Computed properties of LaLu5Nb2O14 (C2/m)

This crystal was derived from La3NbO7 (Cmcm) by replacing 83.3% of the La by Lu in an ordered pattern.

HSE06: hybrid DFT (VASP), gave the structure
r2SCAN: meta-GGA DFT (VASP), relaxed for itself
SevenNet-0: machine-learned potential, relaxed for itself
PBEsol: plane-wave DFT (VASP), relaxed for itself

Computing times, on virtual CPUs of a shared Intel Xeon server
Method | k-points | One run
HSE06 (VASP) | 2×2×2 | 27 min on 16 CPUs
PBEsol (VASP) | 3×3×3 | 4.1 min on 4 CPUs
r2SCAN (VASP) | 3×3×3 | 4.5 min on 8 CPUs
SevenNet-0 | n/a | under 1 s on 1 CPU
One run is the wall time to compute the 22-atom cell from scratch, at fixed geometry with those k-points, plus any analysis of its bands, orbitals and charges, which differs between methods. Semilocal runs correct the energies, forces and stresses of HSE06 (VASP) for a coarse k-mesh, and a single run's time leaves them out.

A machine-learned potential finds that this structure, once disturbed, distorts and gains at least 8 meV per atom. The HSE06 k-mesh is coarse, which can put its gap about 0.1 eV off.

Property | HSE06 | r2SCAN | SevenNet-0 | PBEsol
Band gap (eV) | 4.45 | 3.19 | n/a | 2.76
Formation energy (eV/atom) | −3.481 | −3.638 | −3.363 | −3.396
Volume per atom (Å³) | 12.95 | 12.91 | 13.02 | 12.69
Bulk modulus (GPa) | n/a | n/a | 140 | n/a
Harmonic-mean hole mass (m_e) | n/a | 2.15 | n/a | 2.26

In HSE06 the gap is indirect; the valence edge is mainly O p; the conduction edge is mainly Nb d.

At 0 K, SevenNet-0 finds it unstable, with imaginary vibration at the zone centre (down to 98i cm⁻¹).

data_LaLu5Nb2O14
_symmetry_space_group_name_H-M 'C2/m'
_symmetry_Int_Tables_number 12
_cell_length_a 7.333
_cell_length_b 10.435
_cell_length_c 7.449
_cell_angle_alpha 90
_cell_angle_beta 90.04
_cell_angle_gamma 90
loop_
_atom_site_label
_atom_site_fract_x
_atom_site_fract_y
_atom_site_fract_z
O1 0.5792 0 0.2497
O2 0.0194 0.1379 0.7357
O3 0.3093 0.1294 0.4652
O4 0.3099 0.1313 0.0349
Nb1 0 0.5 0
Nb2 0 0.5 0.5
La1 0 0 0
Lu1 0 0 0.5
Lu2 0.217 0.2688 0.2548

La has 8 O at 2.44 to 2.67 Å; Nb has 6 O at 1.95 to 1.97 Å.